Relaxed structures: CaB2C2

In CaB2C2, every Ca atom was replaced by Mg, Sr or Y. Each began in the structure of CaB2C2, and the atoms and the lattice relaxed within its symmetry.

CaB2C2 (I4/mcm), relaxed in LDA (Quantum ESPRESSO):
{"group": "I4/mcm", "cell": {"a": 5.306, "c": 7.114}, "sites": [["B", "8h", 0.1379, 0.3621, 0], ["C", "8h", 0.1601, 0.3399, 0.5], ["Ca", "4a", 0, 0, 0.25]]}

MgB2C2 (I4/mcm), unstable to distortion according to a learned potential, relaxed in LDA (Quantum ESPRESSO):
{"group": "I4/mcm", "cell": {"a": 5.236, "c": 6.392}, "sites": [["B", "8h", 0.1365, 0.3635, 0], ["C", "8h", 0.1611, 0.3389, 0.5], ["Mg", "4a", 0, 0, 0.25]]}

SrB2C2 (I4/mcm), relaxed in LDA (Quantum ESPRESSO):
{"group": "I4/mcm", "cell": {"a": 5.353, "c": 7.881}, "sites": [["B", "8h", 0.1391, 0.3609, 0], ["C", "8h", 0.1588, 0.3412, 0.5], ["Sr", "4a", 0, 0, 0.25]]}

YB2C2 (I4/mcm), relaxed in LDA (Quantum ESPRESSO):
{"group": "I4/mcm", "cell": {"a": 5.29, "c": 6.976}, "sites": [["B", "8h", 0.136, 0.364, 0], ["C", "8h", 0.1627, 0.3373, 0.5], ["Y", "4a", 0, 0, 0.25]]}

YB2C2 (I4/mcm), held on the lattice of CaB2C2, relaxed in r2SCAN (VASP):
{"group": "I4/mcm", "cell": {"a": 5.35, "c": 7.414}, "sites": [["B", "8h", 0.1371, 0.3629, 0], ["C", "8h", 0.162, 0.338, 0.5], ["Y", "4a", 0, 0, 0.25]]}

YB2C2 (I4/mcm), held on the lattice of CaB2C2, relaxed in PBEsol (VASP):
{"group": "I4/mcm", "cell": {"a": 5.347, "c": 7.26}, "sites": [["B", "8h", 0.1368, 0.3632, 0], ["C", "8h", 0.1621, 0.3379, 0.5], ["Y", "4a", 0, 0, 0.25]]}

YB2C2 (I4/mcm), held on the lattice of CaB2C2, relaxed in LDA (Quantum ESPRESSO):
{"group": "I4/mcm", "cell": {"a": 5.306, "c": 7.112}, "sites": [["B", "8h", 0.1364, 0.3636, 0], ["C", "8h", 0.1624, 0.3376, 0.5], ["Y", "4a", 0, 0, 0.25]]}
